Na2PO8Br (P3)

Na2PO8Br was built from Na2PO8Cl (P3; itself made from LiSO4 by substitution) by replacing Cl by Br.

The geometry is from PBEsol (VASP, 520 eV cutoff) under symmetry constraints. Values from the machine-learned potential SevenNet-0 follow a separate relaxation.

Computing times, on virtual CPUs of a shared server
Method | k-points | One run
PBEsol (VASP) | 6×6×3 | 4.3 min on 8 CPUs
SevenNet-0 | n/a | under 1 s on 1 CPU
One run is the wall time to compute the 12-atom cell from scratch, at fixed geometry with those k-points, plus any analysis of its bands, orbitals and charges, which differs between methods.

The formation energy's elemental references include the Br2 molecule and orthorhombic P.

The crystal is trigonal (P3). Its primitive cell in POSCAR format:
Na2PO8Br
1.0
0 5.1889 2.9958
0 -5.1889 2.9958
10.4073 0 0
O Na P Br
8 2 1 1
Direct
0.471 0.5269 0.2573
0.0559 0.529 0.2573
0.6513 0.583 0.7405
0.4731 0.9441 0.2573
0.9317 0.3487 0.7405
0.417 0.0683 0.7405
0.3333 0.6667 0.4547
0.6667 0.3333 0.9491
0.3333 0.6667 0.6698
0.6667 0.3333 0.1669
0.3333 0.6667 0.3078
0.6667 0.3333 0.7924

Na has 4 O at 2.23 to 2.32 Å; P has 4 O at 1.53 Å; Br has 4 O at 1.63 to 1.64 Å.

At 0 K, SevenNet-0 finds it unstable, with imaginary vibration at the zone centre (down to 58i cm⁻¹).

Formation energy (eV/atom): PBEsol gives −0.920, SevenNet-0 gives −0.928
Volume per atom (Å³): PBEsol gives 26.96, SevenNet-0 gives 26.40

It has no band gap in PBEsol. In GPAW, PBEsol gives a formation energy of −0.824 eV/atom. Local-orbital PBE in the program CP2K has no result, as its relaxation didn't settle in 14 steps. Local-orbital WC in the program SIESTA has no result, as its relaxation didn't settle in 14 steps.